Computed properties of HfSiC2 (R3m)

The starting structure is that of SiC (F-43m), with half of the Si replaced by Hf in one ordered arrangement.

PBEsol: plane-wave DFT (our DFT code), gave the structure
HSE06@PBE: hybrid DFT (GPAW), at the PBEsol geometry
PET-OMAD-S: machine-learned potential, relaxed for itself
r2SCAN: meta-GGA DFT (our DFT code), relaxed for itself

Computing times, on virtual CPUs of a shared Intel Xeon (Granite Rapids) server
Method | k-points | One run
PBEsol (our DFT code) | 11×11×11 | 54 s on 1 CPU
r2SCAN (our DFT code) | 11×11×11 | 2.4 min on 1 CPU
HSE06@PBE (GPAW) | 6×6×6 | not given
PET-OMAD-S | n/a | under 1 s on 1 CPU
One run is the wall time to compute the 4-atom cell from scratch, at fixed geometry with those k-points, plus any analysis of its bands, orbitals and charges, which differs between methods.

The formation energy's elemental references include diamond-cubic C.

data_HfSiC2
_symmetry_space_group_name_H-M 'R3m'
_symmetry_Int_Tables_number 160
_cell_length_a 3.279
_cell_length_b 3.279
_cell_length_c 16.687
_cell_angle_alpha 90
_cell_angle_beta 90
_cell_angle_gamma 120
loop_
_atom_site_label
_atom_site_fract_x
_atom_site_fract_y
_atom_site_fract_z
C1 0 0 0.9916
C2 0 0 0.5106
Si1 0 0 0.6239
Hf1 0 0 0.1239

Hf has 4 C at 2.09 to 2.21 Å; Si has 4 C at 1.89 to 1.98 Å.

At 0 K, PBEsol finds it unstable against strain.

Property | Method and value
Band gap (eV) | PBEsol gives 1.18, HSE06@PBE gives 2.06, r2SCAN gives 1.57
Formation energy (eV/atom) | PBEsol gives −0.018, PET-OMAD-S gives 0.003, r2SCAN gives −0.154
Volume per atom (Å³) | PBEsol gives 12.95, PET-OMAD-S gives 13.03, r2SCAN gives 13.11
Highest TO phonon at Γ (cm⁻¹) | PBEsol gives 776, PET-OMAD-S gives 771

In PBEsol the gap is nearly direct.